Relaxed structures: Nb

Films of Nb with (001) faces were cut to different thicknesses. Each has the bulk's composition, and bare surfaces. The in-plane lattice was held at the bulk's, and all atoms relaxed.

The (001) surface of Nb (Im-3m), 6.6 Å film, relaxed in PBE (Quantum ESPRESSO):
4
Lattice="3.3097 0 0 0 3.3097 0 0 0 17.9604" pbc="T T F"
Nb 1.655 1.655 6.652
Nb 0 0 8.153
Nb 1.655 1.655 9.807
Nb 0 0 11.308

The (001) surface of Nb (Im-3m), 11.6 Å film, relaxed in PBE (Quantum ESPRESSO):
7
Lattice="3.3097 0 0 0 3.3097 0 0 0 22.9207" pbc="T T F"
Nb 1.655 1.655 6.687
Nb 0 0 8.133
Nb 1.655 1.655 9.8
Nb 0 0 11.46
Nb 1.655 1.655 13.12
Nb 0 0 14.788
Nb 1.655 1.655 16.234

The (001) surface of Nb (Im-3m), 16.5 Å film, relaxed in PBE (Quantum ESPRESSO):
10
Lattice="3.3097 0 0 0 3.3097 0 0 0 27.8811" pbc="T T F"
Nb 1.655 1.655 6.695
Nb 0 0 8.137
Nb 1.655 1.655 9.795
Nb 0 0 11.484
Nb 1.655 1.655 13.102
Nb 0 0 14.779
Nb 1.655 1.655 16.397
Nb 0 0 18.086
Nb 1.655 1.655 19.744
Nb 0 0 21.187

The (001) surface of Nb (Im-3m), 21.5 Å film, relaxed in PBE (Quantum ESPRESSO):
13
Lattice="3.3097 0 0 0 3.3097 0 0 0 32.8414" pbc="T T F"
Nb 1.655 1.655 6.688
Nb 0 0 8.133
Nb 1.655 1.655 9.783
Nb 0 0 11.486
Nb 1.655 1.655 13.092
Nb 0 0 14.772
Nb 1.655 1.655 16.421
Nb 0 0 18.069
Nb 1.655 1.655 19.75
Nb 0 0 21.356
Nb 1.655 1.655 23.058
Nb 0 0 24.708
Nb 1.655 1.655 26.153
